Relaxed structures: InGaScAlO6

Hydrostatic pressure was applied to InGaScAlO6. The atoms and the lattice relaxed at each pressure.

InGaScAlO6 (Cm), at 2.5 GPa, relaxed in PBE (VASP):
{"group": "Cm", "cell": {"a": 12.797, "b": 3.209, "c": 6.025, "beta": 103.46}, "sites": [["Al", "2a", 0.4079, 0.5, 0.2053], ["Ga", "2a", 0.3431, 0, 0.6959], ["In", "2a", 0.1604, 0.5, 0.3187], ["O", "2a", 0.1642, 0, 0.0969], ["O", "2a", 0.1843, 0, 0.5782], ["O", "2a", 0.337, 0.5, 0.4353], ["O", "2a", 0.345, 0.5, 0.9023], ["O", "2a", 0.4806, 0, 0.2456], ["O", "2a", 0.4954, 0, 0.7356], ["Sc", "2a", 0.0822, 0, 0.7861]]}

InGaScAlO6 (Cm), at 5 GPa, relaxed in PBE (VASP):
{"group": "Cm", "cell": {"a": 12.711, "b": 3.194, "c": 5.995, "beta": 103.71}, "sites": [["Al", "2a", 0.093, 0, 0.7945], ["Ga", "2a", 0.1575, 0.5, 0.3037], ["In", "2a", 0.3399, 0, 0.684], ["O", "2a", 0.0047, 0.5, 0.2598], ["O", "2a", 0.0194, 0.5, 0.754], ["O", "2a", 0.1571, 0, 0.0976], ["O", "2a", 0.1623, 0, 0.562], ["O", "2a", 0.3166, 0.5, 0.425], ["O", "2a", 0.3321, 0.5, 0.9046], ["Sc", "2a", 0.4173, 0.5, 0.2149]]}

InGaScAlO6 (Cm), at 7.5 GPa, relaxed in PBE (VASP):
{"group": "Cm", "cell": {"a": 12.642, "b": 3.18, "c": 5.967, "beta": 104.78}, "sites": [["Al", "2a", 0.4057, 0.5, 0.2074], ["Ga", "2a", 0.3417, 0, 0.6984], ["In", "2a", 0.1598, 0.5, 0.3082], ["O", "2a", 0.1725, 0, 0.0903], ["O", "2a", 0.1822, 0, 0.5673], ["O", "2a", 0.3393, 0.5, 0.4423], ["O", "2a", 0.3396, 0.5, 0.9029], ["O", "2a", 0.4807, 0, 0.2513], ["O", "2a", 0.4956, 0, 0.7539], ["Sc", "2a", 0.0831, 0, 0.7781]]}
